Relaxed structures: KBiSn2O6

A uniaxial stress strained KBiSn2O6 along [010]. Positive strain is tensile. Indices refer to the conventional cell of the ordered crystal (Amm2). The atoms and the rest of the lattice relaxed, so that the only stress is the imposed one.

KBiSn2O6 (Amm2), -2% uniaxial strain along [010], relaxed in PBE (VASP):
{"group": "Amm2", "cell": {"a": 8.298, "b": 5.696, "c": 5.962}, "sites": [["Bi", "2a", 0, 0, 0.9135], ["K", "2b", 0.5, 0, 0.9999], ["O", "2a", 0, 0, 0.5413], ["O", "2b", 0.5, 0, 0.5019], ["O", "8f", 0.2226, 0.2357, 0.7741], ["Sn", "4c", 0.2559, 0, 0.5025]]}

KBiSn2O6 (Amm2), -1% uniaxial strain along [010], relaxed in PBE (VASP):
{"group": "Amm2", "cell": {"a": 8.276, "b": 5.754, "c": 5.945}, "sites": [["Bi", "2a", 0, 0, 0.9147], ["K", "2b", 0.5, 0, 0.9989], ["O", "2a", 0, 0, 0.5415], ["O", "2b", 0.5, 0, 0.5006], ["O", "8f", 0.2225, 0.2348, 0.7748], ["Sn", "4c", 0.2555, 0, 0.5016]]}

KBiSn2O6 (Amm2), +1% uniaxial strain along [010], relaxed in PBE (VASP):
{"group": "Amm2", "cell": {"a": 8.235, "b": 5.87, "c": 5.913}, "sites": [["Bi", "2a", 0, 0, 0.9169], ["K", "2b", 0.5, 0, 0.997], ["O", "2a", 0, 0, 0.5419], ["O", "2b", 0.5, 0, 0.4978], ["O", "8f", 0.2223, 0.2331, 0.7762], ["Sn", "4c", 0.2547, 0, 0.4997]]}

KBiSn2O6 (Amm2), +2% uniaxial strain along [010], relaxed in PBE (VASP):
{"group": "Amm2", "cell": {"a": 8.216, "b": 5.928, "c": 5.897}, "sites": [["Bi", "2a", 0, 0, 0.9178], ["K", "2b", 0.5, 0, 0.996], ["O", "2a", 0, 0, 0.542], ["O", "2b", 0.5, 0, 0.4964], ["O", "8f", 0.2222, 0.2322, 0.777], ["Sn", "4c", 0.2543, 0, 0.4988]]}

KBiSn2O6 (Amm2), +2% uniaxial strain along [010], other dimensions held, relaxed in PBE (VASP):
{"group": "Amm2", "cell": {"a": 8.255, "b": 5.928, "c": 5.929}, "sites": [["Bi", "2a", 0, 0, 0.9155], ["K", "2b", 0.5, 0, 0.9956], ["O", "2a", 0, 0, 0.5424], ["O", "2b", 0.5, 0, 0.4969], ["O", "8f", 0.2221, 0.2323, 0.7773], ["Sn", "4c", 0.2544, 0, 0.499]]}
